Relaxed structures: Bi2Zn

Superlattices of Bi2Zn and Hf2Zn were built with (100) interfaces. Each has n planes of Bi and then n of Hf, and n was varied. Each stands free: its atoms and lattice relaxed, so the two kinds of layer share one in-plane lattice. The two pure crystals are given unstrained, in the same structure.

Bi2Zn (I4/mmm), relaxed in r2SCAN:
{"group": "I4/mmm", "cell": {"a": 3.66, "c": 12.474}, "sites": [["Bi", "4e", 0, 0, 0.3747], ["Zn", "2a", 0, 0, 0]]}

Bi2Zn (I4/mmm), relaxed in PBEsol:
{"group": "I4/mmm", "cell": {"a": 3.546, "c": 12.205}, "sites": [["Bi", "4e", 0, 0, 0.3621], ["Zn", "2a", 0, 0, 0]]}

HfBiZn (P4/mmm), 1 + 1 superlattice, relaxed in PBEsol:
{"group": "P4/mmm", "cell": {"a": 3.227, "c": 12.653}, "sites": [["Bi", "2h", 0.5, 0.5, 0.1888], ["Hf", "2g", 0, 0, 0.3658], ["Zn", "1a", 0, 0, 0], ["Zn", "1d", 0.5, 0.5, 0.5]]}

HfBiZn (Pmmn), 2 + 2 superlattice, unstable to distortion according to a learned potential, relaxed in PBEsol:
{"group": "Pmmn", "origin": 2, "cell": {"a": 3.18, "b": 9.511, "c": 9.139}, "sites": [["Bi", "4e", 0.25, 0.5729, 0.8382], ["Hf", "4e", 0.25, 0.5903, 0.4017], ["Zn", "2a", 0.25, 0.25, 0.3938], ["Zn", "2a", 0.25, 0.25, 0.7996]]}
